Relaxed structures: MnCr2GeSe6

One point defect at a time was put into MnCr2GeSe6: Se vacancy (site 2 of 2); Cr interstitial; Xe interstitial. The perfect cell has 30 atoms. Its lattice was held, and the atoms relaxed.

A neutral Se vacancy (site 2 of 2) in MnCr2GeSe6 (R3), 30-atom cell, spin-polarized, relaxed in r2SCAN:
29
Lattice="-6.4753 0 0 3.2376 -5.6078 0 0 0 17.3235" pbc="T T T"
Mn -6.45 -0.025 0.029
Se -2.199 -3.604 1.217
Se -5.234 -1.935 1.189
Se -2.261 -0.116 1.207
Cr -0.004 -3.743 2.419
Ge -3.252 -1.852 2.938
Se -1.071 -5.4 4.085
Se 1.947 -3.777 4.114
Se -0.913 -1.953 4.073
Cr -3.255 -5.557 5.345
Mn -0.064 -3.671 5.769
Se 1.213 -5.521 6.954
Se -2.295 -3.792 6.96
Se -5.448 -1.646 7.06
Cr -3.157 -1.744 8.082
Ge -6.441 -0.04 8.731
Se -1.385 -2.108 9.863
Se -4.121 -0.232 9.895
Cr -0.159 -3.814 11.209
Mn -3.175 -1.816 11.696
Se 1.121 -5.434 12.72
Se 0.962 -2.021 12.667
Se -2.082 -3.799 12.805
Cr -6.441 -0.052 14.008
Ge 0.065 -3.77 14.514
Se -4.114 -3.898 15.673
Se -1.017 -1.694 15.676
Se -4.473 -0.118 15.653
Cr -3.209 -1.891 16.903

A neutral Se vacancy (site 2 of 2) in MnCr2GeSe6 (R3), 30-atom cell, spin-polarized, relaxed in PBEsol:
29
Lattice="-6.3798 0 0 3.1899 -5.5251 0 0 0 16.9399" pbc="T T T"
Mn -6.351 -0.015 -0.001
Se -5.192 -1.873 1.138
Se -2.156 -3.594 1.169
Se -2.172 -0.083 1.152
Cr 0.008 -3.68 2.355
Ge -3.188 -1.82 2.925
Se -1.059 -5.261 4.036
Se -0.837 -1.918 4.001
Se 1.898 -3.743 4.062
Cr -3.195 -5.475 5.257
Mn -0.058 -3.595 5.635
Se 1.156 -5.441 6.761
Se -2.225 -3.735 6.802
Se -5.429 -1.642 6.947
Cr -3.134 -1.74 7.901
Ge 3.089 -5.497 8.659
Se -1.379 -2.116 9.649
Se -4.048 -0.233 9.669
Cr -0.087 -3.781 10.941
Mn -3.139 -1.805 11.367
Se 1.107 -5.419 12.421
Se 1.004 -1.984 12.35
Se -2.07 -3.74 12.453
Cr -6.336 -0.053 13.676
Ge 0.045 -3.712 14.198
Se -4.006 -3.838 15.33
Se -1.021 -1.634 15.34
Se -4.429 -0.153 15.325
Cr -3.155 -1.864 16.547

A neutral Cr interstitial in MnCr2GeSe6 (R3), 30-atom cell, spin-polarized, relaxed in r2SCAN:
31
Lattice="-6.4753 0 0 3.2376 -5.6078 0 0 0 17.3235" pbc="T T T"
Mn 0 0 0.111
Se -2.175 -3.593 1.2
Se -5.262 -1.928 1.2
Se -2.276 -0.087 1.2
Cr 0 -3.739 2.429
Ge -3.238 -1.869 2.959
Se -1.051 -5.405 4.064
Se 1.969 -3.815 4.064
Se -0.918 -1.995 4.064
Cr 0 0 5.268
Mn 0 -3.739 5.755
Se -2.28 -3.85 6.885
Se -5.432 -1.709 6.885
Se -2.001 -0.049 6.885
Cr -3.238 -1.869 8.044
Ge 0 0 8.581
Se -4.344 -3.499 9.72
Se -1.273 -2.012 9.72
Se -4.096 -0.096 9.72
Cr 0 -3.739 11.001
Cr -3.238 -1.869 11.22
Se 1.066 -5.552 12.583
Se -2.104 -3.755 12.583
Se 1.037 -1.908 12.583
Cr 0 0 13.93
Mn -3.238 -1.869 14.101
Ge 0 -3.739 14.38
Se -4.158 -3.823 15.579
Se -1.086 -1.69 15.579
Se -4.469 -0.095 15.579
Cr -3.238 -1.869 17.033

A neutral Cr interstitial in MnCr2GeSe6 (R3), 30-atom cell, spin-polarized, relaxed in PBEsol:
31
Lattice="-6.3798 0 0 3.1899 -5.5251 0 0 0 16.9399" pbc="T T T"
Mn 0 0 0.035
Se -2.15 -3.567 1.126
Se -5.204 -1.879 1.126
Se -2.215 -0.079 1.126
Cr 0 -3.683 2.333
Ge -3.19 -1.842 2.878
Se -1.062 -5.278 3.979
Se 1.911 -3.806 3.979
Se -0.85 -1.967 3.979
Cr 0 0 5.177
Mn 0 -3.683 5.57
Se -2.189 -3.774 6.713
Se -5.364 -1.742 6.713
Se -2.017 -0.009 6.713
Cr -3.19 -1.842 7.88
Ge 0 0 8.479
Se -4.275 -3.428 9.539
Se -1.273 -1.988 9.539
Se -4.021 -0.109 9.539
Cr 0 -3.683 10.775
Cr -3.19 -1.842 11.083
Se 1.05 -5.473 12.338
Se -2.075 -3.698 12.338
Se 1.025 -1.879 12.338
Cr 0 0 13.624
Mn -3.19 -1.842 13.793
Ge 0 -3.683 14.053
Se -4.07 -3.767 15.237
Se -1.082 -1.641 15.237
Se -4.418 -0.117 15.237
Cr -3.19 -1.842 16.565

A neutral Xe interstitial in MnCr2GeSe6 (R3), 30-atom cell, spin-polarized, relaxed in r2SCAN:
31
Lattice="-6.4753 0 0 3.2376 -5.6078 0 0 0 17.3235" pbc="T T T"
Mn -0.005 -0.009 0.395
Se -2.159 -3.548 1.332
Se -5.235 -1.958 1.314
Se -2.276 -0.134 1.375
Cr 0.002 -3.76 2.519
Ge -3.225 -1.928 3.059
Se -1.12 -5.431 4.084
Se 1.978 -3.928 4.109
Se -0.881 -2.035 4.126
Cr -0.008 -0.079 5.383
Mn -0.014 -3.84 5.631
Se 1.198 -5.602 6.836
Se -2.164 -4.018 6.848
Se 1.038 -1.892 6.776
Cr -3.19 -1.967 7.791
Se -0.953 -2.22 9.024
Se -4.317 -3.521 9.578
Se -3.734 -0.258 9.677
Ge -6.241 -0.083 10.11
Mn -2.697 -2.165 10.843
Cr -0.016 -3.651 10.86
Se -0.597 -1.386 12.023
Se -2.143 -4.209 12.087
Se 0.963 -4.437 13.025
Xe -3.936 -1.597 13.263
Cr 3.058 -5.392 14.027
Ge 0.07 -3.739 15.135
Se -1.05 -1.673 15.608
Se -1.283 -5.525 15.931
Se -4.147 -3.867 15.952
Cr -3.197 -1.818 17.097

A neutral Xe interstitial in MnCr2GeSe6 (R3), 30-atom cell, spin-polarized, relaxed in PBEsol:
31
Lattice="-6.3798 0 0 3.1899 -5.5251 0 0 0 16.9399" pbc="T T T"
Mn 3.059 -5.502 0.189
Se -2.22 -3.57 1.245
Se 1.058 -1.858 1.295
Se -2.287 -0.113 1.309
Cr -0.079 -3.717 2.451
Ge -3.266 -1.931 3.012
Se -1.164 -5.363 4.018
Se 1.887 -3.946 4.026
Se -0.944 -2.076 4.102
Cr -0.054 -0.144 5.287
Mn -0.035 -3.851 5.552
Se 1.077 -1.929 6.632
Se -2.181 -4.043 6.787
Se -2.031 -0.044 6.755
Cr -3.149 -1.987 7.755
Se -0.91 -2.335 8.816
Ge -6.066 -0.126 9.329
Se -4.139 -3.403 9.603
Se -3.499 -0.282 9.631
Cr -0.023 -3.572 10.657
Mn -2.326 -2.233 10.713
Se -0.33 -1.204 11.601
Se -1.841 -4.011 12.212
Se 1.241 -4.231 12.561
Xe -3.637 -1.449 12.921
Cr 3 -5.296 13.765
Ge -0.211 -3.616 14.493
Se -1.197 -1.457 15.398
Se -4.631 -0.04 15.534
Se 2.164 -3.756 15.574
Cr -3.296 -1.794 16.712
